Crystal record: HfVSi (P-62m)

HfVSi was modelled from HfMoSi (P-62m) by replacing Mo by V.

Method
VASP relaxed the cell in r2SCAN, with PBE PAW potentials (Si, V_sv, Hf_pv), a 500 eV cutoff, Gaussian smearing of 0.1 eV. That geometry also served for LDA (GPAW). A copy was also relaxed with PBEsol (Quantum ESPRESSO) and the machine-learned potential PET-OMat-S.

Computing times, on virtual CPUs of a shared Intel Xeon server
Method | k-points | One run
r2SCAN (VASP) | 6×6×10 | not given
r2SCAN (GPAW) | 6×6×10 | 3.4 min on 8 CPUs
PBEsol (Quantum ESPRESSO) | 6×6×10 | not given
LDA (GPAW) | 6×6×10 | 4.5 min on 2 CPUs
r2SCAN+SOC (VASP) | 6×6×10 | not given
r2SCAN+rVV10 (VASP) | 6×6×10 | not given
PET-OMat-S | n/a | under 1 s on 1 CPU
PBEsol+DMFT (w2dynamics) | 12×6×6 | not given
One run is the wall time to compute the 9-atom cell from scratch, at fixed geometry with those k-points, plus any analysis of its bands, orbitals and charges, which differs between methods. DMFT's k-points and times are for primitive cells, which can have fewer atoms, and one run covers its bands and all the iterations of its loop.

r2SCAN tends to overstate a metal's moments. The density of states is a broadened average over interpolated bands, and can be 20% or more from the value at the Fermi level itself. The spins were started parallel, and another order may lie lower.

Structure
The crystal is hexagonal (P-62m). Its primitive cell in POSCAR format:
HfVSi
1.0
6.8899 0 0
-3.445 5.9668 0
0 0 3.5049
Si V Hf
3 3 3
Direct
0 0 0
0.6667 0.3333 0.5
0.3333 0.6667 0.5
0 0.2543 0.5
0.2543 0 0.5
0.7457 0.7457 0.5
0 0.5992 0
0.5992 0 0
0.4008 0.4008 0

Stability
At 0 K, PET-OMat-S finds no imaginary vibration in a supercell of 72 atoms.

Properties
Property | r2SCAN | PBEsol | PET-OMat-S | LDA
Formation energy (eV/atom) | −0.696 | −0.684 | −0.647 | n/a
Spin moment per atom (μB) | 0.40 | 0.15 | n/a | 0.14
Volume per atom (Å³) | 16.01 | 15.62 | 16.09 | n/a
Bulk modulus (GPa) | n/a | n/a | 161 | n/a
Density of states at E_F (states/eV per atom) | 0.92 | 1.03 | n/a | 1.17

It has no band gap in r2SCAN, and the states at the Fermi level are mainly V d. Dynamical mean-field theory (PBEsol+DMFT in w2dynamics; U = 4.9 eV and J = 0.64 eV on V d) describes the paramagnet at 600 K. Such results depend on U and J. The paramagnet is a metal whose quasiparticles are damped, so its mass enhancement is rough. It has a mass enhancement of 1.7 and unscreened d moments of up to 0.8 μB.